Relaxed structures: NaAg3Li4S4

The amount of Pb in NaAg3Li4S4 was varied, by putting it in place of one Li atom (site 1 of 2) in cells of 24 and 12 atoms. In each cell the atoms and the lattice relaxed.

Pb substituting for Li (site 1 of 2) in NaAg3Li4S4 (P-43m), 12.5% Pb, spin-polarized, relaxed in PBE (Quantum ESPRESSO):
24
Lattice="0.0008 -6.1781 -6.2516 -6.179 6.179 0 6.1773 6.1773 0" pbc="T T T"
S -6.089 0.09 -6.145
S -3.179 3 -6.145
Na -1.544 -1.544 -4.807
Li 1.545 -1.548 -4.688
Ag -4.634 1.545 -4.688
Li -1.548 1.545 -4.688
Ag 1.544 1.544 -4.689
Li 4.636 1.544 -4.688
Li 1.544 4.636 -4.688
Na -1.545 4.634 -4.571
S -3.178 0.09 -3.233
S -6.089 3.001 -3.233
S 3.04 0.049 -3.08
S 0.049 3.04 -3.08
Li 1.544 1.544 -1.552
Ag -1.544 1.644 -1.562
Ag -4.535 4.635 -1.562
Li -1.545 4.634 -1.563
Ag 1.445 4.633 -1.562
Pb 4.633 4.633 -1.564
Ag -1.546 7.624 -1.562
Li 1.543 7.722 -1.575
S 0.049 6.228 -0.047
S 3.038 9.217 -0.047

Pb substituting for Li (site 1 of 2) in NaAg3Li4S4 (P-43m), 25% Pb, relaxed in PBE (Quantum ESPRESSO):
12
Lattice="0 -6.2686 0 -6.2686 0 0 0 0 -6.4024" pbc="T T T"
S -6.148 -6.148 -6.329
S -3.255 -3.255 -6.329
Ag -4.701 -4.701 -4.802
Li -1.567 -4.701 -4.802
Li -4.701 -1.567 -4.802
Na -1.567 -1.567 -4.802
S -3.255 -6.148 -3.274
S -6.148 -3.255 -3.274
Li -4.701 -4.701 -1.601
Ag -1.567 -4.701 -1.601
Ag -4.701 -1.567 -1.601
Pb -1.567 -1.567 -1.601
